Relaxed structures: LaCu4In

The amount of Y in LaCu4In was varied, by putting it in place of one La atom in cells of 48 and 24 atoms. In each cell the atoms and the lattice relaxed.

LaCu4In (F-43m), relaxed in PBEsol (our DFT code):
{"group": "F-43m", "cell": {"a": 7.296}, "sites": [["Cu", "16e", 0.1236, 0.1236, 0.6236], ["In", "4c", 0.25, 0.25, 0.25], ["La", "4a", 0, 0, 0]]}

LaCu4In (F-43m), relaxed in SCAN (VASP):
{"group": "F-43m", "cell": {"a": 7.324}, "sites": [["Cu", "16e", 0.1238, 0.1238, 0.6238], ["In", "4c", 0.25, 0.25, 0.25], ["La", "4a", 0, 0, 0]]}

LaCu4In (F-43m), relaxed in HSE06 (our DFT code):
{"group": "F-43m", "cell": {"a": 7.429}, "sites": [["Cu", "16e", 0.1235, 0.1235, 0.6235], ["In", "4c", 0.25, 0.25, 0.25], ["La", "4a", 0, 0, 0]]}

Y substituting for La in LaCu4In (F-43m), 12.5% Y, relaxed in r2SCAN (our DFT code):
{"group": "F-43m", "cell": {"a": 14.68}, "sites": [["Cu", "16e", 0.1881, 0.1881, 0.8119], ["Cu", "16e", 0.1882, 0.1882, 0.3118], ["Cu", "48h", 0.0607, 0.0607, 0.8145], ["Cu", "48h", 0.0616, 0.0616, 0.3115], ["In", "16e", 0.1221, 0.1221, 0.1221], ["In", "16e", 0.1252, 0.1252, 0.6252], ["La", "4b", 0, 0, 0.5], ["La", "24g", 0.0004, 0.25, 0.25], ["Y", "4a", 0, 0, 0]]}

Y substituting for La in LaCu4In (F-43m), 12.5% Y, relaxed in PBEsol (our DFT code):
{"group": "F-43m", "cell": {"a": 14.552}, "sites": [["Cu", "16e", 0.188, 0.188, 0.812], ["Cu", "16e", 0.1882, 0.1882, 0.3118], ["Cu", "48h", 0.0609, 0.0609, 0.8143], ["Cu", "48h", 0.0617, 0.0617, 0.3116], ["In", "16e", 0.1223, 0.1223, 0.1223], ["In", "16e", 0.1252, 0.1252, 0.6252], ["La", "4b", 0, 0, 0.5], ["La", "24g", 0.0004, 0.25, 0.25], ["Y", "4a", 0, 0, 0]]}

Y substituting for La in LaCu4In (F-43m), 12.5% Y, relaxed in HSE06 (our DFT code):
{"group": "F-43m", "cell": {"a": 14.81}, "sites": [["Cu", "16e", 0.188, 0.188, 0.312], ["Cu", "16e", 0.188, 0.188, 0.812], ["Cu", "48h", 0.0609, 0.0609, 0.8142], ["Cu", "48h", 0.0617, 0.0617, 0.3115], ["In", "16e", 0.1227, 0.1227, 0.1227], ["In", "16e", 0.1252, 0.1252, 0.6252], ["La", "4b", 0, 0, 0.5], ["La", "24g", 0.0001, 0.25, 0.25], ["Y", "4a", 0, 0, 0]]}

Y substituting for La in LaCu4In (F-43m), 25% Y, relaxed in r2SCAN (our DFT code):
{"group": "P-43m", "cell": {"a": 7.319}, "sites": [["Cu", "4e", 0.3761, 0.3761, 0.3761], ["Cu", "12i", 0.1213, 0.1213, 0.3712], ["In", "4e", 0.2445, 0.2445, 0.7555], ["La", "3c", 0, 0.5, 0.5], ["Y", "1a", 0, 0, 0]]}

Y substituting for La in LaCu4In (F-43m), 25% Y, relaxed in PBEsol (our DFT code):
{"group": "P-43m", "cell": {"a": 7.257}, "sites": [["Cu", "4e", 0.3759, 0.3759, 0.3759], ["Cu", "12i", 0.1217, 0.1217, 0.3717], ["In", "4e", 0.2449, 0.2449, 0.7551], ["La", "3c", 0, 0.5, 0.5], ["Y", "1a", 0, 0, 0]]}
